Relaxed structures: YBa2Cu3O7

In YBa2Cu3O7, every Y atom was replaced by Sc, La, Dy or Lu. Each began in the structure of YBa2Cu3O7, and the atoms and the lattice relaxed within its symmetry.

YBa2Cu3O7 (Pmmm), relaxed in rSCAN (VASP):
{"group": "Pmmm", "cell": {"a": 3.808, "b": 3.876, "c": 11.61}, "sites": [["Ba", "2t", 0.5, 0.5, 0.1816], ["Cu", "1a", 0, 0, 0], ["Cu", "2q", 0, 0, 0.3529], ["O", "1e", 0, 0.5, 0], ["O", "2q", 0, 0, 0.1602], ["O", "2r", 0, 0.5, 0.3775], ["O", "2s", 0.5, 0, 0.3785], ["Y", "1h", 0.5, 0.5, 0.5]]}

ScBa2Cu3O7 (Pmmm), relaxed in PBEsol (VASP):
{"group": "Pmmm", "cell": {"a": 3.725, "b": 3.824, "c": 11.416}, "sites": [["Ba", "2t", 0.5, 0.5, 0.1841], ["Cu", "1a", 0, 0, 0], ["Cu", "2q", 0, 0, 0.3584], ["O", "1e", 0, 0.5, 0], ["O", "2q", 0, 0, 0.1636], ["O", "2r", 0, 0.5, 0.3857], ["O", "2s", 0.5, 0, 0.3871], ["Sc", "1h", 0.5, 0.5, 0.5]]}

ScBa2Cu3O7 (Pmmm), relaxed in rSCAN (VASP):
{"group": "Pmmm", "cell": {"a": 3.742, "b": 3.832, "c": 11.538}, "sites": [["Ba", "2t", 0.5, 0.5, 0.1845], ["Cu", "1a", 0, 0, 0], ["Cu", "2q", 0, 0, 0.3616], ["O", "1e", 0, 0.5, 0], ["O", "2q", 0, 0, 0.1617], ["O", "2r", 0, 0.5, 0.3862], ["O", "2s", 0.5, 0, 0.3874], ["Sc", "1h", 0.5, 0.5, 0.5]]}

LuBa2Cu3O7 (Pmmm), relaxed in PBEsol (VASP):
{"group": "Pmmm", "cell": {"a": 3.77, "b": 3.856, "c": 11.476}, "sites": [["Ba", "2t", 0.5, 0.5, 0.1821], ["Cu", "1a", 0, 0, 0], ["Cu", "2q", 0, 0, 0.3528], ["Lu", "1h", 0.5, 0.5, 0.5], ["O", "1e", 0, 0.5, 0], ["O", "2q", 0, 0, 0.1623], ["O", "2r", 0, 0.5, 0.3795], ["O", "2s", 0.5, 0, 0.3812]]}
